Relaxed structures: Cu2AuSn

In Cu2AuSn, every Cu atom was replaced by Co, Ni or Ag. Each began in the structure of Cu2AuSn, and the atoms and the lattice relaxed within its symmetry.

Cu2AuSn (P4/mmm), unstable to distortion according to a learned potential, relaxed in PBEsol (VASP):
{"group": "P4/mmm", "cell": {"a": 4.046, "c": 3.764}, "sites": [["Au", "1d", 0.5, 0.5, 0.5], ["Cu", "2f", 0, 0.5, 0], ["Sn", "1b", 0, 0, 0.5]]}

Ni2AuSn (P4/mmm), relaxed in PBEsol (VASP):
{"group": "P4/mmm", "cell": {"a": 4.078, "c": 3.425}, "sites": [["Au", "1d", 0.5, 0.5, 0.5], ["Ni", "2f", 0, 0.5, 0], ["Sn", "1b", 0, 0, 0.5]]}

Ag2AuSn (P4/mmm), held on the lattice of Cu2AuSn, relaxed in PBEsol (VASP):
{"group": "P4/mmm", "cell": {"a": 4.046, "c": 3.763}, "sites": [["Ag", "2f", 0, 0.5, 0], ["Au", "1d", 0.5, 0.5, 0.5], ["Sn", "1b", 0, 0, 0.5]]}
